Relaxed structures: RbKSc2S4

In RbKSc2S4, every K atom was replaced by Na, Ag or Cs. Each began in the structure of RbKSc2S4, and the atoms and the lattice relaxed within its symmetry.

RbKSc2S4 (P-6m2), relaxed in WC (GPAW):
{"group": "P-6m2", "cell": {"a": 3.791, "c": 14.686}, "sites": [["K", "1b", 0, 0, 0.5], ["Rb", "1e", "2/3", "1/3", 0], ["S", "2g", 0, 0, 0.1607], ["S", "2i", "2/3", "1/3", 0.3501], ["Sc", "2h", "1/3", "2/3", 0.2554]]}

RbNaSc2S4 (P-6m2), relaxed in WC (GPAW):
{"group": "P-6m2", "cell": {"a": 3.759, "c": 14.147}, "sites": [["Na", "1b", 0, 0, 0.5], ["Rb", "1e", "2/3", "1/3", 0], ["S", "2g", 0, 0, 0.1673], ["S", "2i", "2/3", "1/3", 0.3657], ["Sc", "2h", "1/3", "2/3", 0.2665]]}

RbAgSc2S4 (P-6m2), unstable to distortion according to a learned potential, relaxed in PBEsol (our DFT code):
{"group": "P-6m2", "cell": {"a": 3.754, "c": 13.774}, "sites": [["Ag", "1b", 0, 0, 0.5], ["Rb", "1e", "2/3", "1/3", 0], ["S", "2g", 0, 0, 0.1718], ["S", "2i", "2/3", "1/3", 0.3753], ["Sc", "2h", "1/3", "2/3", 0.2737]]}

RbAgSc2S4 (P-6m2), unstable to distortion according to a learned potential, relaxed in WC (GPAW):
{"group": "P-6m2", "cell": {"a": 3.756, "c": 13.786}, "sites": [["Ag", "1b", 0, 0, 0.5], ["Rb", "1e", "2/3", "1/3", 0], ["S", "2g", 0, 0, 0.1717], ["S", "2i", "2/3", "1/3", 0.375], ["Sc", "2h", "1/3", "2/3", 0.2736]]}

RbCsSc2S4 (P-6m2), relaxed in WC (GPAW):
{"group": "P-6m2", "cell": {"a": 3.818, "c": 15.306}, "sites": [["Cs", "1b", 0, 0, 0.5], ["Rb", "1e", "2/3", "1/3", 0], ["S", "2g", 0, 0, 0.154], ["S", "2i", "2/3", "1/3", 0.3343], ["Sc", "2h", "1/3", "2/3", 0.2441]]}

RbAgSc2S4 (P-6m2), held on the lattice of RbKSc2S4, relaxed in r2SCAN (our DFT code):
{"group": "P-6m2", "cell": {"a": 3.834, "c": 14.858}, "sites": [["Ag", "1b", 0, 0, 0.5], ["Rb", "1e", "2/3", "1/3", 0], ["S", "2g", 0, 0, 0.1752], ["S", "2i", "2/3", "1/3", 0.3694], ["Sc", "2h", "1/3", "2/3", 0.2723]]}

RbAgSc2S4 (P-6m2), held on the lattice of RbKSc2S4, relaxed in PBEsol (our DFT code):
{"group": "P-6m2", "cell": {"a": 3.791, "c": 14.683}, "sites": [["Ag", "1b", 0, 0, 0.5], ["Rb", "1e", "2/3", "1/3", 0], ["S", "2g", 0, 0, 0.1765], ["S", "2i", "2/3", "1/3", 0.373], ["Sc", "2h", "1/3", "2/3", 0.2747]]}

RbAgSc2S4 (P-6m2), held on the lattice of RbKSc2S4, relaxed in WC (GPAW):
{"group": "P-6m2", "cell": {"a": 3.791, "c": 14.686}, "sites": [["Ag", "1b", 0, 0, 0.5], ["Rb", "1e", "2/3", "1/3", 0], ["S", "2g", 0, 0, 0.1764], ["S", "2i", "2/3", "1/3", 0.3729], ["Sc", "2h", "1/3", "2/3", 0.2745]]}
